Relaxed structures: Cd5HgS5Te

Hydrostatic pressure was applied to Cd5HgS5Te. The atoms and the lattice relaxed at each pressure.

Cd5HgS5Te (P3m1), relaxed in r2SCAN (VASP):
{"group": "P3m1", "cell": {"a": 4.248, "c": 20.796}, "sites": [["Cd", "1a", 0, 0, 0.4852], ["Cd", "1a", 0, 0, 0.8421], ["Cd", "1c", "2/3", "1/3", 0.0022], ["Cd", "1c", "2/3", "1/3", 0.3248], ["Cd", "1c", "2/3", "1/3", 0.6827], ["Hg", "1a", 0, 0, 0.164], ["S", "1a", 0, 0, 0.2884], ["S", "1a", 0, 0, 0.9649], ["S", "1c", "2/3", "1/3", 0.1252], ["S", "1c", "2/3", "1/3", 0.4481], ["S", "1c", "2/3", "1/3", 0.8045], ["Te", "1a", 0, 0, 0.622]]}

Cd5HgS5Te (P3m1), relaxed in MS0 (VASP):
{"group": "P3m1", "cell": {"a": 4.247, "c": 20.831}, "sites": [["Cd", "1a", 0, 0, 0.4868], ["Cd", "1a", 0, 0, 0.8416], ["Cd", "1c", "2/3", "1/3", 0.0022], ["Cd", "1c", "2/3", "1/3", 0.3253], ["Cd", "1c", "2/3", "1/3", 0.6816], ["Hg", "1a", 0, 0, 0.164], ["S", "1a", 0, 0, 0.2881], ["S", "1a", 0, 0, 0.9642], ["S", "1c", "2/3", "1/3", 0.1254], ["S", "1c", "2/3", "1/3", 0.4488], ["S", "1c", "2/3", "1/3", 0.8034], ["Te", "1a", 0, 0, 0.6226]]}

Cd5HgS5Te (P3m1), at 2 GPa, relaxed in r2SCAN (VASP):
{"group": "P3m1", "cell": {"a": 4.2, "c": 20.568}, "sites": [["Cd", "1a", 0, 0, 0.4852], ["Cd", "1a", 0, 0, 0.8421], ["Cd", "1c", "2/3", "1/3", 0.0021], ["Cd", "1c", "2/3", "1/3", 0.3247], ["Cd", "1c", "2/3", "1/3", 0.683], ["Hg", "1a", 0, 0, 0.164], ["S", "1a", 0, 0, 0.2884], ["S", "1a", 0, 0, 0.965], ["S", "1c", "2/3", "1/3", 0.1252], ["S", "1c", "2/3", "1/3", 0.4481], ["S", "1c", "2/3", "1/3", 0.8048], ["Te", "1a", 0, 0, 0.6216]]}

Cd5HgS5Te (P3m1), at 2 GPa, relaxed in PBEsol (GPAW):
{"group": "P3m1", "cell": {"a": 4.15, "c": 20.39}, "sites": [["Cd", "1a", 0, 0, 0.4855], ["Cd", "1a", 0, 0, 0.8419], ["Cd", "1c", "2/3", "1/3", 0.0017], ["Cd", "1c", "2/3", "1/3", 0.3253], ["Cd", "1c", "2/3", "1/3", 0.6832], ["Hg", "1a", 0, 0, 0.1642], ["S", "1a", 0, 0, 0.2888], ["S", "1a", 0, 0, 0.9645], ["S", "1c", "2/3", "1/3", 0.1245], ["S", "1c", "2/3", "1/3", 0.4485], ["S", "1c", "2/3", "1/3", 0.8044], ["Te", "1a", 0, 0, 0.6214]]}

Cd5HgS5Te (P3m1), at 2 GPa, relaxed in MS0 (VASP):
{"group": "P3m1", "cell": {"a": 4.198, "c": 20.603}, "sites": [["Cd", "1a", 0, 0, 0.4867], ["Cd", "1a", 0, 0, 0.8417], ["Cd", "1c", "2/3", "1/3", 0.0021], ["Cd", "1c", "2/3", "1/3", 0.3252], ["Cd", "1c", "2/3", "1/3", 0.6818], ["Hg", "1a", 0, 0, 0.1641], ["S", "1a", 0, 0, 0.2881], ["S", "1a", 0, 0, 0.9645], ["S", "1c", "2/3", "1/3", 0.1254], ["S", "1c", "2/3", "1/3", 0.4486], ["S", "1c", "2/3", "1/3", 0.8036], ["Te", "1a", 0, 0, 0.6221]]}

Cd5HgS5Te (P3m1), at 2 GPa, relaxed in HSE06 (VASP):
{"group": "P3m1", "cell": {"a": 4.202, "c": 20.573}, "sites": [["Cd", "1a", 0, 0, 0.4859], ["Cd", "1a", 0, 0, 0.8418], ["Cd", "1c", "2/3", "1/3", 0.002], ["Cd", "1c", "2/3", "1/3", 0.325], ["Cd", "1c", "2/3", "1/3", 0.6824], ["Hg", "1a", 0, 0, 0.1641], ["S", "1a", 0, 0, 0.2879], ["S", "1a", 0, 0, 0.9649], ["S", "1c", "2/3", "1/3", 0.1253], ["S", "1c", "2/3", "1/3", 0.4482], ["S", "1c", "2/3", "1/3", 0.8046], ["Te", "1a", 0, 0, 0.6219]]}

Cd5HgS5Te (P3m1), at 4 GPa, relaxed in r2SCAN (VASP):
{"group": "P3m1", "cell": {"a": 4.16, "c": 20.37}, "sites": [["Cd", "1a", 0, 0, 0.4852], ["Cd", "1a", 0, 0, 0.8421], ["Cd", "1c", "2/3", "1/3", 0.0019], ["Cd", "1c", "2/3", "1/3", 0.3246], ["Cd", "1c", "2/3", "1/3", 0.6832], ["Hg", "1a", 0, 0, 0.164], ["S", "1a", 0, 0, 0.2884], ["S", "1a", 0, 0, 0.9651], ["S", "1c", "2/3", "1/3", 0.1252], ["S", "1c", "2/3", "1/3", 0.4481], ["S", "1c", "2/3", "1/3", 0.805], ["Te", "1a", 0, 0, 0.6213]]}

Cd5HgS5Te (P3m1), at 4 GPa, relaxed in PBEsol (GPAW):
{"group": "P3m1", "cell": {"a": 4.11, "c": 20.205}, "sites": [["Cd", "1a", 0, 0, 0.4854], ["Cd", "1a", 0, 0, 0.842], ["Cd", "1c", "2/3", "1/3", 0.0017], ["Cd", "1c", "2/3", "1/3", 0.3253], ["Cd", "1c", "2/3", "1/3", 0.6834], ["Hg", "1a", 0, 0, 0.1643], ["S", "1a", 0, 0, 0.2888], ["S", "1a", 0, 0, 0.9646], ["S", "1c", "2/3", "1/3", 0.1245], ["S", "1c", "2/3", "1/3", 0.4485], ["S", "1c", "2/3", "1/3", 0.8046], ["Te", "1a", 0, 0, 0.621]]}

Cd5HgS5Te (P3m1), at 4 GPa, relaxed in MS0 (VASP):
{"group": "P3m1", "cell": {"a": 4.155, "c": 20.413}, "sites": [["Cd", "1a", 0, 0, 0.4868], ["Cd", "1a", 0, 0, 0.8417], ["Cd", "1c", "2/3", "1/3", 0.002], ["Cd", "1c", "2/3", "1/3", 0.3252], ["Cd", "1c", "2/3", "1/3", 0.682], ["Hg", "1a", 0, 0, 0.1641], ["S", "1a", 0, 0, 0.2881], ["S", "1a", 0, 0, 0.9646], ["S", "1c", "2/3", "1/3", 0.1254], ["S", "1c", "2/3", "1/3", 0.4486], ["S", "1c", "2/3", "1/3", 0.8038], ["Te", "1a", 0, 0, 0.6217]]}

Cd5HgS5Te (P3m1), at 4 GPa, relaxed in HSE06 (VASP):
{"group": "P3m1", "cell": {"a": 4.16, "c": 20.379}, "sites": [["Cd", "1a", 0, 0, 0.4858], ["Cd", "1a", 0, 0, 0.8418], ["Cd", "1c", "2/3", "1/3", 0.0019], ["Cd", "1c", "2/3", "1/3", 0.325], ["Cd", "1c", "2/3", "1/3", 0.6828], ["Hg", "1a", 0, 0, 0.1641], ["S", "1a", 0, 0, 0.288], ["S", "1a", 0, 0, 0.965], ["S", "1c", "2/3", "1/3", 0.1253], ["S", "1c", "2/3", "1/3", 0.4482], ["S", "1c", "2/3", "1/3", 0.8048], ["Te", "1a", 0, 0, 0.6215]]}

Cd5HgS5Te (P3m1), at 8 GPa, relaxed in r2SCAN (VASP):
{"group": "P3m1", "cell": {"a": 4.091, "c": 20.041}, "sites": [["Cd", "1a", 0, 0, 0.485], ["Cd", "1a", 0, 0, 0.842], ["Cd", "1c", "2/3", "1/3", 0.0017], ["Cd", "1c", "2/3", "1/3", 0.3245], ["Cd", "1c", "2/3", "1/3", 0.6836], ["Hg", "1a", 0, 0, 0.164], ["S", "1a", 0, 0, 0.2884], ["S", "1a", 0, 0, 0.9653], ["S", "1c", "2/3", "1/3", 0.1251], ["S", "1c", "2/3", "1/3", 0.448], ["S", "1c", "2/3", "1/3", 0.8055], ["Te", "1a", 0, 0, 0.6207]]}

Cd5HgS5Te (P3m1), at 8 GPa, relaxed in PBEsol (GPAW):
{"group": "P3m1", "cell": {"a": 4.042, "c": 19.91}, "sites": [["Cd", "1a", 0, 0, 0.4851], ["Cd", "1a", 0, 0, 0.8421], ["Cd", "1c", "2/3", "1/3", 0.0016], ["Cd", "1c", "2/3", "1/3", 0.3251], ["Cd", "1c", "2/3", "1/3", 0.684], ["Hg", "1a", 0, 0, 0.1644], ["S", "1a", 0, 0, 0.2889], ["S", "1a", 0, 0, 0.9648], ["S", "1c", "2/3", "1/3", 0.1244], ["S", "1c", "2/3", "1/3", 0.4483], ["S", "1c", "2/3", "1/3", 0.805], ["Te", "1a", 0, 0, 0.6203]]}

Cd5HgS5Te (P3m1), at 8 GPa, relaxed in MS0 (VASP):
{"group": "P3m1", "cell": {"a": 4.082, "c": 20.105}, "sites": [["Cd", "1a", 0, 0, 0.4868], ["Cd", "1a", 0, 0, 0.8419], ["Cd", "1c", "2/3", "1/3", 0.0022], ["Cd", "1c", "2/3", "1/3", 0.3252], ["Cd", "1c", "2/3", "1/3", 0.6823], ["Hg", "1a", 0, 0, 0.1643], ["S", "1a", 0, 0, 0.288], ["S", "1a", 0, 0, 0.9648], ["S", "1c", "2/3", "1/3", 0.1253], ["S", "1c", "2/3", "1/3", 0.4484], ["S", "1c", "2/3", "1/3", 0.804], ["Te", "1a", 0, 0, 0.621]]}

Cd5HgS5Te (P3m1), at 8 GPa, relaxed in HSE06 (VASP):
{"group": "P3m1", "cell": {"a": 4.091, "c": 20.053}, "sites": [["Cd", "1a", 0, 0, 0.4854], ["Cd", "1a", 0, 0, 0.8419], ["Cd", "1c", "2/3", "1/3", 0.0019], ["Cd", "1c", "2/3", "1/3", 0.3247], ["Cd", "1c", "2/3", "1/3", 0.6833], ["Hg", "1a", 0, 0, 0.164], ["S", "1a", 0, 0, 0.2881], ["S", "1a", 0, 0, 0.9652], ["S", "1c", "2/3", "1/3", 0.1253], ["S", "1c", "2/3", "1/3", 0.4481], ["S", "1c", "2/3", "1/3", 0.8053], ["Te", "1a", 0, 0, 0.6209]]}
